Relaxed structures: Ge3N4

In Ge3N4, one Ge atom in 12 (4-fold site) was replaced by Al, Si or In. All runs used one cell of 28 atoms, in which the atoms and the lattice relaxed.

Al substituting for Ge (4-fold site) in Ge3N4 (Fd-3m), 1 in 12, spin-polarized, relaxed in PBEsol (GPAW):
{"group": "P-4m2", "cell": {"a": 5.832, "c": 8.266}, "sites": [["Al", "1d", 0, 0, 0.5], ["Ge", "1b", 0.5, 0.5, 0], ["Ge", "2g", 0, 0.5, 0.7501], ["Ge", "4j", 0, 0.2506, 0.1266], ["Ge", "4k", 0.2462, 0.5, 0.3742], ["N", "4j", 0, 0.2339, 0.8839], ["N", "4j", 0, 0.2665, 0.3652], ["N", "4k", 0.235, 0.5, 0.1319], ["N", "4k", 0.2666, 0.5, 0.6168]]}

Si substituting for Ge (4-fold site) in Ge3N4 (Fd-3m), 1 in 12, relaxed in PBEsol (GPAW):
{"group": "P-4m2", "cell": {"a": 5.804, "c": 8.208}, "sites": [["Ge", "1b", 0.5, 0.5, 0], ["Ge", "2g", 0, 0.5, 0.7495], ["Ge", "4j", 0, 0.2483, 0.1271], ["Ge", "4k", 0.2484, 0.5, 0.3771], ["N", "4j", 0, 0.2344, 0.8839], ["N", "4j", 0, 0.2561, 0.3731], ["N", "4k", 0.2324, 0.5, 0.1351], ["N", "4k", 0.2674, 0.5, 0.6174], ["Si", "1d", 0, 0, 0.5]]}

In substituting for Ge (4-fold site) in Ge3N4 (Fd-3m), 1 in 12, spin-polarized, relaxed in PBEsol (GPAW):
{"group": "P-4m2", "cell": {"a": 5.887, "c": 8.359}, "sites": [["Ge", "1b", 0.5, 0.5, 0], ["Ge", "2g", 0, 0.5, 0.7501], ["Ge", "4j", 0, 0.2542, 0.1217], ["Ge", "4k", 0.2512, 0.5, 0.3694], ["In", "1d", 0, 0, 0.5], ["N", "4j", 0, 0.2326, 0.8829], ["N", "4j", 0, 0.2824, 0.3534], ["N", "4k", 0.2373, 0.5, 0.1286], ["N", "4k", 0.2652, 0.5, 0.6155]]}
